Relaxed structures: VSe2

In VSe2, a fraction x of the Se atoms was replaced by S. Every composition used one cell of 12 atoms with 8 of these sites, and the atoms and the lattice relaxed.

V4Se7S (P3m1), spin-polarized, relaxed in rVV10:
{"group": "P3m1", "cell": {"a": 6.862, "c": 6.034}, "sites": [["S", "1c", "2/3", "1/3", 0.7494], ["Se", "1a", 0, 0, 0.2318], ["Se", "3d", 0.0032, 0.5016, 0.2636], ["Se", "3d", 0.1648, 0.3297, 0.7473], ["V", "1b", "1/3", "2/3", 0.9861], ["V", "3d", 0.3647, 0.1824, 0]]}

V4Se3S5 (Cm), spin-polarized, relaxed in rVV10:
{"group": "Cm", "cell": {"a": 11.451, "b": 6.597, "c": 5.993, "beta": 90.75}, "sites": [["S", "2a", 0.3344, 0.5, 0.2481], ["S", "4b", 0.0855, 0.2494, 0.2372], ["S", "4b", 0.4151, 0.2493, 0.7623], ["Se", "2a", 0.1645, 0, 0.7367], ["Se", "2a", 0.1645, 0.5, 0.728], ["Se", "2a", 0.335, 0, 0.2731], ["V", "2a", 0.0004, 0.5, 0.0039], ["V", "2a", 0.4942, 0.5, 0.0047], ["V", "4b", 0.2529, 0.2559, 0.0033]]}

VS2 (P-3m1), spin-polarized, relaxed in rVV10:
{"group": "P-3m1", "cell": {"a": 3.243, "c": 5.816}, "sites": [["S", "2d", "1/3", "2/3", 0.7489], ["V", "1a", 0, 0, 0]]}
